Cubic NaPBr6 from first principles

This crystal was modelled from NaPF6 (Fm-3m) by replacing F by Br.

How was it computed?
Structure relaxed by PBEsol in the program GPAW. Also run on that structure: the hybrid HSE06 (VASP). Relaxed separately: the machine-learned potential SevenNet-l3i5 and RPBE (VASP).

Computing times, on virtual CPUs of a shared server
Method | k-points | One run
PBEsol (GPAW) | 4×4×4 | 68 s on 2 CPUs
RPBE (VASP) | 4×4×4 | not given
LAK (VASP) | 4×4×4 | not given
HSE06 (VASP) | 3×3×3 | not given
SevenNet-l3i5 | n/a | under 1 s on 1 CPU
One run is the wall time to compute the 8-atom cell from scratch, at fixed geometry with those k-points, plus any analysis of its bands, orbitals and charges, which differs between methods.

A machine-learned potential finds that this structure, once disturbed, distorts and gains at least 142 meV per atom. The formation energy's elemental references include the Br2 molecule and orthorhombic P.

Where are the atoms?
data_NaPBr6
_symmetry_space_group_name_H-M 'Fm-3m'
_symmetry_Int_Tables_number 225
_cell_length_a 10.647
_cell_length_b 10.647
_cell_length_c 10.647
_cell_angle_alpha 90
_cell_angle_beta 90
_cell_angle_gamma 90
loop_
_atom_site_label
_atom_site_fract_x
_atom_site_fract_y
_atom_site_fract_z
Br1 0 0 0.2219
Na1 0 0 0.5
P1 0 0 0

Na has 6 Br at 2.96 Å; P has 6 Br at 2.36 Å.

What does the calculation predict?
Property | Method and value
Band gap (eV) | PBEsol gives 0.00, HSE06 gives 0.51, RPBE gives 0.00
Formation energy (eV/atom) | PBEsol gives −0.516, SevenNet-l3i5 gives −0.534, RPBE gives −0.381
Volume per atom (Å³) | PBEsol gives 37.71, SevenNet-l3i5 gives 43.58, RPBE gives 44.76
Bulk modulus (GPa) | SevenNet-l3i5 gives 6
Highest TO phonon at Γ (cm⁻¹) | PBEsol gives 313, SevenNet-l3i5 gives 219

It has no band gap in PBEsol.

What is known of its stability?
At 0 K, SevenNet-l3i5 finds it unstable, with imaginary vibration at the zone centre (down to 29i cm⁻¹).